Computed properties of HfNbZrS6 (R3)

HfNbZrS6 was derived from HfNbSnS6 (R3; itself made from SnS2 by substitution) by replacing Sn by Zr.

rVV10: plane-wave DFT (our DFT code), gave the structure
HSE06: hybrid DFT (VASP), at the rVV10 geometry
r2SCAN+rVV10: meta-GGA DFT (our DFT code), relaxed for itself

Computing times, on virtual CPUs of a shared AMD EPYC server
Method | k-points | One run
rVV10 (our DFT code) | 6×6×6 | 65 s on 1 CPU
r2SCAN+SOC (VASP) | 6×6×6 | not given
r2SCAN+rVV10 (our DFT code) | 6×6×6 | 45 s on 1 CPU
HSE06 (VASP) | 6×6×6 | not given
One run is the wall time to compute the 9-atom cell from scratch, at fixed geometry with those k-points, plus any analysis of its bands, orbitals and charges, which differs between methods. HSE06 (VASP) takes its exact exchange from every second k-point along each axis.

The formation energy's elemental references include the S8 molecule. HSE06 tends to make a metal's bands too wide and its moments too large, so a GGA is often nearer to measurement. The density of states is a broadened average over interpolated bands, and can be 20% or more from the value at the Fermi level itself. The geometry comes from the rVV10 functional, which tends to make lattice constants too large, by up to about 3%.

{"space_group": "R3 (No. 146, hexagonal axes)", "abc_angstrom": [6.212, 6.212, 17.569], "angles": [90, 90, 120], "sites": [["S", "9b", 0.3276, 0.0033, 0.2482], ["S", "9b", 0.3304, 0.3391, 0.0851], ["Nb", "3a", 0, 0, 0.3333], ["Zr", "3a", 0, 0, 0.6666], ["Hf", "3a", 0, 0, 0.0001]]}

At 0 K, rVV10 finds no imaginary vibration at the zone centre.

Property | Method and value
Formation energy (eV/atom) | rVV10 gives −1.474, r2SCAN+rVV10 gives −1.625
Volume per atom (Å³) | rVV10 gives 21.75, r2SCAN+rVV10 gives 21.38
Bulk modulus (GPa) | rVV10 gives 42, r2SCAN+rVV10 gives 41
Density of states at E_F (states/eV per atom) | rVV10 gives 0.52, HSE06 gives 0.35, r2SCAN+rVV10 gives 0.49
Shear modulus (GPa) | rVV10 gives 27, r2SCAN+rVV10 gives 29
Highest phonon at Γ (cm⁻¹) | rVV10 gives 330, r2SCAN+rVV10 gives 349

It has no band gap in rVV10. It has none in HSE06 either.